Crystal record: Rh2PdSi2 (P4/mbm)

The starting structure is a calculated one from the Alexandria database (agm003018490).

Method
Our DFT code relaxed the cell in r2SCAN, with our DFT code's soft PAW datasets, plane waves to 500 eV, Gaussian smearing of 0.1 eV. That geometry also served for the hybrid HISS (our DFT code). A copy was also relaxed with PBEsol (our DFT code) and the machine-learned potential SevenNet-0.

Computing times, on virtual CPUs of a shared AMD EPYC server
Method | k-points | One run
r2SCAN (our DFT code) | 5×5×12 | 47 s on 1 CPU
r2SCAN (VASP) | 5×5×12 | not given
PBEsol (our DFT code) | 5×5×12 | 28 s on 1 CPU
r2SCAN+D3(BJ)-ATM (our DFT code) | 5×5×12 | 36 s on 1 CPU
HSE06 (our DFT code) | 5×5×11 | 45 s on 6 CPUs
HISS (our DFT code) | 5×5×11 | 43 s on 6 CPUs
SevenNet-0 | n/a | under 1 s on 1 CPU
One run is the wall time to compute the 10-atom cell from scratch, at fixed geometry with those k-points, plus any analysis of its bands, orbitals and charges, which differs between methods.

HISS tends to make a metal's bands too wide and its moments too large, so a GGA is often nearer to measurement. HISS is a doubly range-separated hybrid on PBE, with exact exchange only at middle range. The density of states is a broadened average over interpolated bands, and can be 20% or more from the value at the Fermi level itself.

Structure
The crystal is tetragonal (P4/mbm). Its primitive cell in POSCAR format:
Rh2PdSi2
1.0
6.9253 0 0
0 6.9253 0
0 0 2.7837
Si Rh Pd
4 4 2
Direct
0.3479 0.8479 0.5
0.6521 0.1521 0.5
0.1521 0.3479 0.5
0.8479 0.6521 0.5
0.1438 0.6438 0
0.8562 0.3562 0
0.3562 0.1438 0
0.6438 0.8562 0
0 0 0.5
0.5 0.5 0.5

Properties
Formation energy (eV/atom): r2SCAN gives −0.747, PBEsol gives −0.793, SevenNet-0 gives −0.765
Volume per atom (Å³): r2SCAN gives 13.35, PBEsol gives 13.21, SevenNet-0 gives 13.76
Bulk modulus (GPa): PBEsol gives 235, SevenNet-0 gives 207
Density of states at E_F (states/eV per atom): r2SCAN gives 0.36, PBEsol gives 0.38, HISS gives 0.28
Shear modulus (GPa): PBEsol gives 79, SevenNet-0 gives 35
Debye temperature from elasticity (K): PBEsol gives 413, SevenNet-0 gives 278
Highest phonon at Γ (cm⁻¹): PBEsol gives 462, SevenNet-0 gives 360

It has no band gap in r2SCAN. It has none in HSE06 or HISS either.

Stability
At 0 K, PBEsol finds no imaginary vibration at the zone centre.